Computed properties of BaSrTa2N2S4 (I4mm)

This crystal was built from SrTaNO2 (P4mm) by replacing 50% of the Sr by Ba in an ordered pattern, then replacing O by S.

How was it computed?
Structure relaxed by r2SCAN in our DFT code. Also run on that structure: the hybrid HSE06 (VASP). Relaxed separately: PBEsol (our DFT code).

Computing times, on virtual CPUs of a shared Intel Xeon server
Method | k-points | One run
r2SCAN (our DFT code) | 8×8×8 | 3.2 min on 1 CPU
r2SCAN (GPAW) | 8×8×8 | not given
PBEsol (our DFT code) | 8×8×8 | 2 min on 1 CPU
TASK (VASP) | 8×8×8 | not given
r2SCAN+rVV10 (our DFT code) | 8×8×8 | 94 s on 1 CPU
HISS (our DFT code) | 4×4×4 | 94 s on 2 CPUs
HSE06 (VASP) | 4×4×4 | not given
One run is the wall time to compute the 10-atom cell from scratch, at fixed geometry with those k-points, plus any analysis of its bands, orbitals and charges, which differs between methods.

The cell's proportions changed by 24% as it relaxed. A machine-learned potential finds that this structure, once disturbed, distorts and gains at least 25 meV per atom. The formation energy's elemental references include the S8 molecule. The density of states is a broadened average over interpolated bands, and can be 20% or more from the value at the Fermi level itself.

Where are the atoms?
The crystal is tetragonal (I4mm). Its primitive cell in POSCAR format:
BaSrTa2N2S4
1.0
-4.9073 4.9073 0
-4.9073 -4.9073 0
4.9073 0 4.2199
N S Ba Sr Ta
2 4 1 1 2
Direct
0.4796 0.9796 0.9592
0.9796 0.4796 0.9592
0.9656 0.9656 0.4337
0.4681 0.4681 0.4337
0.4681 0.9656 0.4337
0.9656 0.4681 0.4337
0.9786 0.9786 0.9573
0.4805 0.4805 0.961
0.2678 0.7678 0.5356
0.7678 0.2678 0.5356

What does the calculation predict?
Property | Method and value
Band gap (eV) | r2SCAN gives 0.09, HSE06 gives 0.72, PBEsol gives 0.00
Formation energy (eV/atom) | r2SCAN gives −1.494, PBEsol gives −1.311
Volume per atom (Å³) | r2SCAN gives 20.32, PBEsol gives 19.54
Density of states at E_F (states/eV per atom) | PBEsol gives 0.22
Highest phonon at Γ (cm⁻¹) | PBEsol gives 944

The hybrid HISS in our DFT code disagrees on the band gap, giving 1.15 eV.

What is known of its stability?
At 0 K, PBEsol finds it unstable, with imaginary vibration at the zone centre (down to 82i cm⁻¹).